Relaxed structures: Ru4Al3B2

One point defect at a time was put into Ru4Al3B2: B vacancy; Al-on-B antisite; Al vacancy (next to 2 Al, 4 B and 8 Ru). The perfect cell has 36 atoms. Its lattice was held, and the atoms relaxed.

A neutral B vacancy in Ru4Al3B2 (P4/mmm), 36-atom cell, relaxed in r2SCAN:
{"group": "Amm2", "cell": {"a": 5.857, "b": 11.994, "c": 11.994}, "sites": [["Al", "2a", 0, 0, 0.0086], ["Al", "2a", 0, 0, 0.4994], ["Al", "2b", 0.5, 0, 0.0027], ["Al", "2b", 0.5, 0, 0.4955], ["Al", "4d", 0, 0.1704, 0.3224], ["Al", "4d", 0, 0.1736, 0.6722], ["Al", "4e", 0.5, 0.1731, 0.6715], ["Al", "4e", 0.5, 0.1736, 0.3248], ["B", "2a", 0, 0, 0.8077], ["B", "2b", 0.5, 0, 0.1933], ["B", "2b", 0.5, 0, 0.807], ["B", "4d", 0, 0.1932, 0.0025], ["B", "4e", 0.5, 0.1946, 0.0063], ["Ru", "4c", 0.2501, 0, 0.676], ["Ru", "4c", 0.2508, 0, 0.323], ["Ru", "8f", 0.2492, 0.1753, 0.4976], ["Ru", "8f", 0.2498, 0.1263, 0.8741], ["Ru", "8f", 0.2515, 0.1301, 0.1269]]}

A neutral B vacancy in Ru4Al3B2 (P4/mmm), 36-atom cell, relaxed in PBEsol:
{"group": "Amm2", "cell": {"a": 5.834, "b": 11.972, "c": 11.972}, "sites": [["Al", "2a", 0, 0, 0.0094], ["Al", "2a", 0, 0, 0.4993], ["Al", "2b", 0.5, 0, 0.0026], ["Al", "2b", 0.5, 0, 0.496], ["Al", "4d", 0, 0.1706, 0.3218], ["Al", "4d", 0, 0.1737, 0.6725], ["Al", "4e", 0.5, 0.1734, 0.6717], ["Al", "4e", 0.5, 0.1739, 0.3245], ["B", "2a", 0, 0, 0.8084], ["B", "2b", 0.5, 0, 0.1925], ["B", "2b", 0.5, 0, 0.8074], ["B", "4d", 0, 0.1928, 0.0022], ["B", "4e", 0.5, 0.1943, 0.0056], ["Ru", "4c", 0.25, 0, 0.6763], ["Ru", "4c", 0.2507, 0, 0.3227], ["Ru", "8f", 0.2491, 0.1755, 0.4975], ["Ru", "8f", 0.2498, 0.1265, 0.874], ["Ru", "8f", 0.2514, 0.1302, 0.1273]]}

A neutral Al-on-B antisite in Ru4Al3B2 (P4/mmm), 36-atom cell, relaxed in r2SCAN:
{"group": "Amm2", "cell": {"a": 5.857, "b": 11.994, "c": 11.994}, "sites": [["Al", "2a", 0, 0, 0.1942], ["Al", "2a", 0, 0, 0.5015], ["Al", "2a", 0, 0, 0.9911], ["Al", "2b", 0.5, 0, 0.0012], ["Al", "2b", 0.5, 0, 0.5043], ["Al", "4d", 0, 0.1738, 0.6726], ["Al", "4d", 0, 0.1743, 0.3295], ["Al", "4e", 0.5, 0.172, 0.6728], ["Al", "4e", 0.5, 0.1759, 0.3259], ["B", "2a", 0, 0, 0.8039], ["B", "2b", 0.5, 0, 0.1963], ["B", "2b", 0.5, 0, 0.8062], ["B", "4d", 0, 0.1959, 0.0008], ["B", "4e", 0.5, 0.1964, 0.9965], ["Ru", "4c", 0.2496, 0, 0.6767], ["Ru", "4c", 0.2629, 0, 0.3322], ["Ru", "8f", 0.2499, 0.1742, 0.4994], ["Ru", "8f", 0.2503, 0.1283, 0.8721], ["Ru", "8f", 0.2588, 0.1349, 0.1253]]}

A neutral Al-on-B antisite in Ru4Al3B2 (P4/mmm), 36-atom cell, relaxed in PBEsol:
{"group": "Amm2", "cell": {"a": 5.834, "b": 11.972, "c": 11.972}, "sites": [["Al", "2a", 0, 0, 0.1935], ["Al", "2a", 0, 0, 0.5014], ["Al", "2a", 0, 0, 0.9912], ["Al", "2b", 0.5, 0, 0.0019], ["Al", "2b", 0.5, 0, 0.5046], ["Al", "4d", 0, 0.1738, 0.6728], ["Al", "4d", 0, 0.1745, 0.3287], ["Al", "4e", 0.5, 0.1719, 0.6728], ["Al", "4e", 0.5, 0.1764, 0.3252], ["B", "2a", 0, 0, 0.8046], ["B", "2b", 0.5, 0, 0.1955], ["B", "2b", 0.5, 0, 0.8069], ["B", "4d", 0, 0.1956, 0.001], ["B", "4e", 0.5, 0.1962, 0.9967], ["Ru", "4c", 0.2495, 0, 0.677], ["Ru", "4c", 0.2635, 0, 0.3321], ["Ru", "8f", 0.2498, 0.1742, 0.4989], ["Ru", "8f", 0.2503, 0.1285, 0.8719], ["Ru", "8f", 0.2592, 0.1365, 0.1262]]}

A neutral Al vacancy (next to 2 Al, 4 B and 8 Ru) in Ru4Al3B2 (P4/mmm), 36-atom cell, relaxed in r2SCAN:
{"group": "P4/mmm", "cell": {"a": 8.481, "c": 5.857}, "sites": [["Al", "1b", 0, 0, 0.5], ["Al", "1c", 0.5, 0.5, 0], ["Al", "1d", 0.5, 0.5, 0.5], ["Al", "4n", 0.1531, 0.5, 0], ["Al", "4o", 0.1515, 0.5, 0.5], ["B", "4j", 0.1862, 0.1862, 0], ["B", "4k", 0.1922, 0.1922, 0.5], ["Ru", "8r", 0.3228, 0.3228, 0.2495], ["Ru", "8s", 0, 0.2536, 0.2479]]}

A neutral Al vacancy (next to 2 Al, 4 B and 8 Ru) in Ru4Al3B2 (P4/mmm), 36-atom cell, relaxed in PBEsol:
{"group": "P4/mmm", "cell": {"a": 8.465, "c": 5.834}, "sites": [["Al", "1b", 0, 0, 0.5], ["Al", "1c", 0.5, 0.5, 0], ["Al", "1d", 0.5, 0.5, 0.5], ["Al", "4n", 0.1524, 0.5, 0], ["Al", "4o", 0.1511, 0.5, 0.5], ["B", "4j", 0.1854, 0.1854, 0], ["B", "4k", 0.1918, 0.1918, 0.5], ["Ru", "8r", 0.3225, 0.3225, 0.2494], ["Ru", "8s", 0, 0.2537, 0.2479]]}
